Relaxed structures: TiNi12Sb3

The amount of Au in TiNi12Sb3 was varied, by putting it in place of one Ni atom (site 2 of 5) in cells of 32 and 16 atoms. In each cell the atoms and the lattice relaxed.

TiNi12Sb3 (P4/mmm), relaxed in PBEsol:
{"group": "P4/mmm", "cell": {"a": 3.658, "c": 14.533}, "sites": [["Ni", "1c", 0.5, 0.5, 0], ["Ni", "1d", 0.5, 0.5, 0.5], ["Ni", "2h", 0.5, 0.5, 0.2467], ["Ni", "4i", 0, 0.5, 0.1178], ["Ni", "4i", 0, 0.5, 0.3729], ["Sb", "1b", 0, 0, 0.5], ["Sb", "2g", 0, 0, 0.2454], ["Ti", "1a", 0, 0, 0]]}

TiNi12Sb3 (P4/mmm), relaxed in r2SCAN+rVV10:
{"group": "P4/mmm", "cell": {"a": 3.658, "c": 14.527}, "sites": [["Ni", "1c", 0.5, 0.5, 0], ["Ni", "1d", 0.5, 0.5, 0.5], ["Ni", "2h", 0.5, 0.5, 0.2467], ["Ni", "4i", 0, 0.5, 0.118], ["Ni", "4i", 0, 0.5, 0.3729], ["Sb", "1b", 0, 0, 0.5], ["Sb", "2g", 0, 0, 0.2454], ["Ti", "1a", 0, 0, 0]]}

TiNi12Sb3 (P4/mmm), relaxed in HSE06:
{"group": "P4/mmm", "cell": {"a": 3.668, "c": 14.487}, "sites": [["Ni", "1c", 0.5, 0.5, 0], ["Ni", "1d", 0.5, 0.5, 0.5], ["Ni", "2h", 0.5, 0.5, 0.2467], ["Ni", "4i", 0, 0.5, 0.1182], ["Ni", "4i", 0, 0.5, 0.373], ["Sb", "1b", 0, 0, 0.5], ["Sb", "2g", 0, 0, 0.2463], ["Ti", "1a", 0, 0, 0]]}

Au substituting for Ni (site 2 of 5) in TiNi12Sb3 (P4/mmm), 4.17% Au, relaxed in r2SCAN:
{"group": "I4/mmm", "cell": {"a": 5.28, "c": 28.885}, "sites": [["Au", "2b", 0, 0, 0.5], ["Ni", "2a", 0, 0, 0], ["Ni", "4e", 0, 0, 0.1288], ["Ni", "4e", 0, 0, 0.2499], ["Ni", "4e", 0, 0, 0.3724], ["Ni", "16m", 0.2435, 0.2435, 0.0657], ["Ni", "16m", 0.2497, 0.2497, 0.3082], ["Sb", "4c", 0, 0.5, 0], ["Sb", "8g", 0, 0.5, 0.1286], ["Ti", "4d", 0, 0.5, 0.25]]}

Au substituting for Ni (site 2 of 5) in TiNi12Sb3 (P4/mmm), 4.17% Au, relaxed in PBEsol:
{"group": "I4/mmm", "cell": {"a": 5.257, "c": 28.808}, "sites": [["Au", "2b", 0, 0, 0.5], ["Ni", "2a", 0, 0, 0], ["Ni", "4e", 0, 0, 0.1287], ["Ni", "4e", 0, 0, 0.2499], ["Ni", "4e", 0, 0, 0.3725], ["Ni", "16m", 0.2439, 0.2439, 0.0656], ["Ni", "16m", 0.2496, 0.2496, 0.3082], ["Sb", "4c", 0, 0.5, 0], ["Sb", "8g", 0, 0.5, 0.1285], ["Ti", "4d", 0, 0.5, 0.25]]}

Au substituting for Ni (site 2 of 5) in TiNi12Sb3 (P4/mmm), 4.17% Au, relaxed in r2SCAN+rVV10:
{"group": "I4/mmm", "cell": {"a": 5.261, "c": 28.786}, "sites": [["Au", "2b", 0, 0, 0.5], ["Ni", "2a", 0, 0, 0], ["Ni", "4e", 0, 0, 0.1288], ["Ni", "4e", 0, 0, 0.2499], ["Ni", "4e", 0, 0, 0.3724], ["Ni", "16m", 0.2437, 0.2437, 0.0657], ["Ni", "16m", 0.2496, 0.2496, 0.3083], ["Sb", "4c", 0, 0.5, 0], ["Sb", "8g", 0, 0.5, 0.1286], ["Ti", "4d", 0, 0.5, 0.25]]}

Au substituting for Ni (site 2 of 5) in TiNi12Sb3 (P4/mmm), 8.33% Au, relaxed in r2SCAN:
{"group": "P4/mmm", "cell": {"a": 3.792, "c": 14.317}, "sites": [["Au", "1d", 0.5, 0.5, 0.5], ["Ni", "1c", 0.5, 0.5, 0], ["Ni", "2h", 0.5, 0.5, 0.2403], ["Ni", "4i", 0, 0.5, 0.115], ["Ni", "4i", 0, 0.5, 0.3636], ["Sb", "1b", 0, 0, 0.5], ["Sb", "2g", 0, 0, 0.2401], ["Ti", "1a", 0, 0, 0]]}

Au substituting for Ni (site 2 of 5) in TiNi12Sb3 (P4/mmm), 8.33% Au, relaxed in PBEsol:
{"group": "P4/mmm", "cell": {"a": 3.773, "c": 14.287}, "sites": [["Au", "1d", 0.5, 0.5, 0.5], ["Ni", "1c", 0.5, 0.5, 0], ["Ni", "2h", 0.5, 0.5, 0.2407], ["Ni", "4i", 0, 0.5, 0.1151], ["Ni", "4i", 0, 0.5, 0.364], ["Sb", "1b", 0, 0, 0.5], ["Sb", "2g", 0, 0, 0.2403], ["Ti", "1a", 0, 0, 0]]}

Au substituting for Ni (site 2 of 5) in TiNi12Sb3 (P4/mmm), 8.33% Au, relaxed in r2SCAN+rVV10:
{"group": "P4/mmm", "cell": {"a": 3.778, "c": 14.266}, "sites": [["Au", "1d", 0.5, 0.5, 0.5], ["Ni", "1c", 0.5, 0.5, 0], ["Ni", "2h", 0.5, 0.5, 0.2404], ["Ni", "4i", 0, 0.5, 0.1151], ["Ni", "4i", 0, 0.5, 0.3638], ["Sb", "1b", 0, 0, 0.5], ["Sb", "2g", 0, 0, 0.2402], ["Ti", "1a", 0, 0, 0]]}

Au substituting for Ni (site 2 of 5) in TiNi12Sb3 (P4/mmm), 8.33% Au, relaxed in HSE06:
{"group": "P4/mmm", "cell": {"a": 3.792, "c": 14.209}, "sites": [["Au", "1d", 0.5, 0.5, 0.5], ["Ni", "1c", 0.5, 0.5, 0], ["Ni", "2h", 0.5, 0.5, 0.2411], ["Ni", "4i", 0, 0.5, 0.1156], ["Ni", "4i", 0, 0.5, 0.3644], ["Sb", "1b", 0, 0, 0.5], ["Sb", "2g", 0, 0, 0.2412], ["Ti", "1a", 0, 0, 0]]}
